Crystal record: VRh5 (Cmmm)

The starting structure is a calculated one from the Open Quantum Materials Database.

We optimised the atoms and lattice with plane-wave r2SCAN in our DFT code, keeping the symmetry. We then ran the hybrid HSE06 (our DFT code) on the result. For comparison we relaxed it with PBEsol (our DFT code) and the machine-learned potential SevenNet-l3i5.

Computing times, on virtual CPUs of a shared AMD EPYC server
Method | k-points | One run
r2SCAN (our DFT code) | 10×10×10 | 71 s on 1 CPU
r2SCAN (VASP) | 10×10×10 | not given
PBEsol (our DFT code) | 10×10×10 | 51 s on 1 CPU
v2-sregTM (VASP) | 10×10×10 | not given
r2SCAN+SOC (our DFT code) | 10×10×10 | 2.1 min on 2 CPUs
HSE06 (our DFT code) | 10×10×10 | 46 s on 12 CPUs
SevenNet-l3i5 | n/a | under 1 s on 1 CPU
One run is the wall time to compute the 6-atom cell from scratch, at fixed geometry with those k-points, plus any analysis of its bands, orbitals and charges, which differs between methods.

HSE06 tends to make a metal's bands too wide and its moments too large, so a GGA is often nearer to measurement. The density of states is a broadened average over interpolated bands, and can be 20% or more from the value at the Fermi level itself.

The crystal is orthorhombic (Cmmm). Its primitive cell in extended XYZ format, in Å:
6
Lattice="1.8915 -5.6452 0 1.8915 5.6452 0 0 0 3.8046" pbc="T T T"
V 0 0 0
Rh 1.891 0 1.902
Rh 1.891 -1.811 0
Rh 1.891 1.811 0
Rh 1.891 -3.789 1.902
Rh 1.891 3.789 1.902

Formation energy (eV/atom): r2SCAN gives −0.291, PBEsol gives −0.273, SevenNet-l3i5 gives −0.224
Volume per atom (Å³): r2SCAN gives 13.54, PBEsol gives 13.33, SevenNet-l3i5 gives 14.10
Bulk modulus (GPa): PBEsol gives 287, SevenNet-l3i5 gives 255
Density of states at E_F (states/eV per atom): r2SCAN gives 0.74, HSE06 gives 0.52, PBEsol gives 0.79
Shear modulus (GPa): PBEsol gives 167, SevenNet-l3i5 gives 89
Debye temperature from elasticity (K): PBEsol gives 526, SevenNet-l3i5 gives 392
Highest phonon at Γ (cm⁻¹): PBEsol gives 273, SevenNet-l3i5 gives 203

It has no band gap in r2SCAN, and the states at the Fermi level are mainly Rh d. It has none in HSE06 either.

At 0 K, PBEsol finds no imaginary vibration at the zone centre.